Relaxed structures: SiC

Biaxial strain was applied to SiC in the (001) plane. Positive strain is tensile. The atoms and the rest of the lattice relaxed, so that the only stress is the imposed one.

SiC (P-4m2), relaxed in N12 (VASP):
{"group": "P-4m2", "cell": {"a": 2.826, "c": 9.999}, "sites": [["C", "1a", 0, 0, 0], ["C", "1d", 0, 0, 0.5], ["C", "2g", 0, 0.5, 0.4141], ["Si", "2f", 0.5, 0.5, 0.2957], ["Si", "2g", 0, 0.5, 0.8854]]}

SiC (P-4m2), relaxed in MS2 (GPAW):
{"group": "P-4m2", "cell": {"a": 2.922, "c": 9.865}, "sites": [["C", "1a", 0, 0, 0], ["C", "1d", 0, 0, 0.5], ["C", "2g", 0, 0.5, 0.4116], ["Si", "2f", 0.5, 0.5, 0.2945], ["Si", "2g", 0, 0.5, 0.8849]]}

SiC (P-4m2), relaxed in LDA (SIESTA):
{"group": "P-4m2", "cell": {"a": 2.903, "c": 9.89}, "sites": [["C", "1a", 0, 0, 0], ["C", "1d", 0, 0, 0.5], ["C", "2g", 0, 0.5, 0.4128], ["Si", "2f", 0.5, 0.5, 0.2948], ["Si", "2g", 0, 0.5, 0.8857]]}

SiC (P-4m2), -1% biaxial strain in the (001) plane, relaxed in r2SCAN (VASP):
{"group": "P-4m2", "cell": {"a": 2.897, "c": 9.942}, "sites": [["C", "1a", 0, 0, 0], ["C", "1d", 0, 0, 0.5], ["C", "2g", 0, 0.5, 0.4116], ["Si", "2f", 0.5, 0.5, 0.2945], ["Si", "2g", 0, 0.5, 0.8849]]}

SiC (P-4m2), -1% biaxial strain in the (001) plane, relaxed in PBEsol (GPAW):
{"group": "P-4m2", "cell": {"a": 2.865, "c": 10.08}, "sites": [["C", "1a", 0, 0, 0], ["C", "1d", 0, 0, 0.5], ["C", "2g", 0, 0.5, 0.4146], ["Si", "2f", 0.5, 0.5, 0.2961], ["Si", "2g", 0, 0.5, 0.8849]]}

SiC (P-4m2), -1% biaxial strain in the (001) plane, relaxed in N12 (VASP):
{"group": "P-4m2", "cell": {"a": 2.797, "c": 10.049}, "sites": [["C", "1a", 0, 0, 0], ["C", "1d", 0, 0, 0.5], ["C", "2g", 0, 0.5, 0.4147], ["Si", "2f", 0.5, 0.5, 0.2958], ["Si", "2g", 0, 0.5, 0.8854]]}

SiC (P-4m2), -1% biaxial strain in the (001) plane, relaxed in LDA (SIESTA):
{"group": "P-4m2", "cell": {"a": 2.874, "c": 9.967}, "sites": [["C", "1a", 0, 0, 0], ["C", "1d", 0, 0, 0.5], ["C", "2g", 0, 0.5, 0.4136], ["Si", "2f", 0.5, 0.5, 0.2953], ["Si", "2g", 0, 0.5, 0.8854]]}

SiC (P-4m2), -0.5% biaxial strain in the (001) plane, relaxed in r2SCAN (VASP):
{"group": "P-4m2", "cell": {"a": 2.911, "c": 9.916}, "sites": [["C", "1a", 0, 0, 0], ["C", "1d", 0, 0, 0.5], ["C", "2g", 0, 0.5, 0.4113], ["Si", "2f", 0.5, 0.5, 0.2944], ["Si", "2g", 0, 0.5, 0.885]]}

SiC (P-4m2), -0.5% biaxial strain in the (001) plane, relaxed in PBEsol (GPAW):
{"group": "P-4m2", "cell": {"a": 2.879, "c": 10.047}, "sites": [["C", "1a", 0, 0, 0], ["C", "1d", 0, 0, 0.5], ["C", "2g", 0, 0.5, 0.4143], ["Si", "2f", 0.5, 0.5, 0.296], ["Si", "2g", 0, 0.5, 0.885]]}

SiC (P-4m2), -0.5% biaxial strain in the (001) plane, relaxed in N12 (VASP):
{"group": "P-4m2", "cell": {"a": 2.812, "c": 10.024}, "sites": [["C", "1a", 0, 0, 0], ["C", "1d", 0, 0, 0.5], ["C", "2g", 0, 0.5, 0.4144], ["Si", "2f", 0.5, 0.5, 0.2958], ["Si", "2g", 0, 0.5, 0.8854]]}

SiC (P-4m2), -0.5% biaxial strain in the (001) plane, relaxed in LDA (SIESTA):
{"group": "P-4m2", "cell": {"a": 2.889, "c": 9.923}, "sites": [["C", "1a", 0, 0, 0], ["C", "1d", 0, 0, 0.5], ["C", "2g", 0, 0.5, 0.4132], ["Si", "2f", 0.5, 0.5, 0.295], ["Si", "2g", 0, 0.5, 0.8855]]}

SiC (P-4m2), +0.5% biaxial strain in the (001) plane, relaxed in r2SCAN (VASP):
{"group": "P-4m2", "cell": {"a": 2.94, "c": 9.855}, "sites": [["C", "1a", 0, 0, 0], ["C", "1d", 0, 0, 0.5], ["C", "2g", 0, 0.5, 0.4106], ["Si", "2f", 0.5, 0.5, 0.2942], ["Si", "2g", 0, 0.5, 0.8854]]}

SiC (P-4m2), +0.5% biaxial strain in the (001) plane, relaxed in PBEsol (GPAW):
{"group": "P-4m2", "cell": {"a": 2.908, "c": 9.961}, "sites": [["C", "1a", 0, 0, 0], ["C", "1d", 0, 0, 0.5], ["C", "2g", 0, 0.5, 0.4135], ["Si", "2f", 0.5, 0.5, 0.2955], ["Si", "2g", 0, 0.5, 0.8853]]}

SiC (P-4m2), +0.5% biaxial strain in the (001) plane, relaxed in N12 (VASP):
{"group": "P-4m2", "cell": {"a": 2.84, "c": 9.972}, "sites": [["C", "1a", 0, 0, 0], ["C", "1d", 0, 0, 0.5], ["C", "2g", 0, 0.5, 0.4138], ["Si", "2f", 0.5, 0.5, 0.2956], ["Si", "2g", 0, 0.5, 0.8855]]}

SiC (P-4m2), +0.5% biaxial strain in the (001) plane, relaxed in LDA (SIESTA):
{"group": "P-4m2", "cell": {"a": 2.918, "c": 9.862}, "sites": [["C", "1a", 0, 0, 0], ["C", "1d", 0, 0, 0.5], ["C", "2g", 0, 0.5, 0.4125], ["Si", "2f", 0.5, 0.5, 0.2947], ["Si", "2g", 0, 0.5, 0.8858]]}

SiC (P-4m2), +1% biaxial strain in the (001) plane, relaxed in r2SCAN (VASP):
{"group": "P-4m2", "cell": {"a": 2.955, "c": 9.815}, "sites": [["C", "1a", 0, 0, 0], ["C", "1d", 0, 0, 0.5], ["C", "2g", 0, 0.5, 0.4102], ["Si", "2f", 0.5, 0.5, 0.2942], ["Si", "2g", 0, 0.5, 0.8856]]}

SiC (P-4m2), +1% biaxial strain in the (001) plane, relaxed in PBEsol (GPAW):
{"group": "P-4m2", "cell": {"a": 2.923, "c": 9.923}, "sites": [["C", "1a", 0, 0, 0], ["C", "1d", 0, 0, 0.5], ["C", "2g", 0, 0.5, 0.4131], ["Si", "2f", 0.5, 0.5, 0.2952], ["Si", "2g", 0, 0.5, 0.8855]]}

SiC (P-4m2), +1% biaxial strain in the (001) plane, relaxed in N12 (VASP):
{"group": "P-4m2", "cell": {"a": 2.854, "c": 9.94}, "sites": [["C", "1a", 0, 0, 0], ["C", "1d", 0, 0, 0.5], ["C", "2g", 0, 0.5, 0.4135], ["Si", "2f", 0.5, 0.5, 0.2955], ["Si", "2g", 0, 0.5, 0.8856]]}

SiC (P-4m2), +1% biaxial strain in the (001) plane, relaxed in MS2 (GPAW):
{"group": "P-4m2", "cell": {"a": 2.952, "c": 9.796}, "sites": [["C", "1a", 0, 0, 0], ["C", "1d", 0, 0, 0.5], ["C", "2g", 0, 0.5, 0.4109], ["Si", "2f", 0.5, 0.5, 0.2943], ["Si", "2g", 0, 0.5, 0.8852]]}

SiC (P-4m2), +1% biaxial strain in the (001) plane, relaxed in LDA (SIESTA):
{"group": "P-4m2", "cell": {"a": 2.932, "c": 9.83}, "sites": [["C", "1a", 0, 0, 0], ["C", "1d", 0, 0, 0.5], ["C", "2g", 0, 0.5, 0.4123], ["Si", "2f", 0.5, 0.5, 0.2947], ["Si", "2g", 0, 0.5, 0.8859]]}

SiC (P-4m2), +1% biaxial strain in the (001) plane, other dimensions held, relaxed in r2SCAN (VASP):
{"group": "P-4m2", "cell": {"a": 2.955, "c": 9.888}, "sites": [["C", "1a", 0, 0, 0], ["C", "1d", 0, 0, 0.5], ["C", "2g", 0, 0.5, 0.4103], ["Si", "2f", 0.5, 0.5, 0.2942], ["Si", "2g", 0, 0.5, 0.8855]]}

SiC (P-4m2), +1% biaxial strain in the (001) plane, other dimensions held, relaxed in PBEsol (GPAW):
{"group": "P-4m2", "cell": {"a": 2.923, "c": 10.006}, "sites": [["C", "1a", 0, 0, 0], ["C", "1d", 0, 0, 0.5], ["C", "2g", 0, 0.5, 0.4132], ["Si", "2f", 0.5, 0.5, 0.2955], ["Si", "2g", 0, 0.5, 0.8854]]}

SiC (P-4m2), +1% biaxial strain in the (001) plane, other dimensions held, relaxed in N12 (VASP):
{"group": "P-4m2", "cell": {"a": 2.854, "c": 9.999}, "sites": [["C", "1a", 0, 0, 0], ["C", "1d", 0, 0, 0.5], ["C", "2g", 0, 0.5, 0.4135], ["Si", "2f", 0.5, 0.5, 0.2956], ["Si", "2g", 0, 0.5, 0.8856]]}

SiC (P-4m2), +1% biaxial strain in the (001) plane, other dimensions held, relaxed in LDA (SIESTA):
{"group": "P-4m2", "cell": {"a": 2.932, "c": 9.889}, "sites": [["C", "1a", 0, 0, 0], ["C", "1d", 0, 0, 0.5], ["C", "2g", 0, 0.5, 0.4123], ["Si", "2f", 0.5, 0.5, 0.2947], ["Si", "2g", 0, 0.5, 0.8859]]}
